YGa3Cu4O8 (C2/m)

YGa3Cu4O8 was built from YCuO2 (P63/mmc) by replacing 75% of the Y by Ga in an ordered pattern.

How was it computed?
The geometry is from r2SCAN (VASP, 520 eV cutoff) under symmetry constraints. Single-point runs followed with G0W0@PBEsol (VASP). Values from PBEsol (Quantum ESPRESSO) follow a separate relaxation.

Computing times, on virtual CPUs of a shared Intel Xeon server
Method | k-points | One run
r2SCAN (VASP) | 7×7×7 | not given
PBEsol (Quantum ESPRESSO) | 7×7×7 | 7.4 min on 16 CPUs
HSE06 (VASP) | 4×4×4 | not given
G0W0@PBEsol (VASP) | 3×3×3 | not given
One run is the wall time to compute the 16-atom cell from scratch, at fixed geometry with those k-points, plus any analysis of its bands, orbitals and charges, which differs between methods.

The G0W0@PBEsol gap is rough, as its basis and k-mesh aren't fully converged.

Where are the atoms?
The crystal is monoclinic (C2/m). Its primitive cell in POSCAR format:
YGa3Cu4O8
1.0
-3.116 0 0
0 5.4058 -0.0113
1.558 -2.6812 -11.452
O Cu Ga Y
8 4 3 1
Direct
0.9519 0.2523 0.9039
0.4534 0.815 0.9067
0.0481 0.7477 0.0961
0.5466 0.185 0.0933
0.2082 0.8765 0.4165
0.708 0.3742 0.416
0.7918 0.1235 0.5835
0.292 0.6258 0.584
0.872 0.177 0.744
0.3729 0.7292 0.7458
0.128 0.823 0.256
0.6271 0.2708 0.2542
0 0 0
0.7492 0.7485 0.4984
0.2508 0.2515 0.5016
0.5 0.5 0

What does the calculation predict?
Property | r2SCAN | G0W0@PBEsol | PBEsol
Band gap (eV) | 1.19 | 2.04 | 0.88
Formation energy (eV/atom) | −1.723 | n/a | −1.563
Volume per atom (Å³) | 12.06 | n/a | 11.96
Harmonic-mean electron mass (m_e) | 0.490 | n/a | n/a

In r2SCAN the gap is indirect; the valence edge is mainly Cu d; the conduction edge is mainly Cu d, Ga s and O s.

What is known of its stability?
At 0 K, the machine-learned potential SevenNet-l3i5 finds it unstable, with imaginary vibration in a supercell of 64 atoms (down to 41i cm⁻¹). Its r2SCAN energy of mixing from YCuO2 and GaCuO2 in the P63/mmc structure is +89 meV/atom.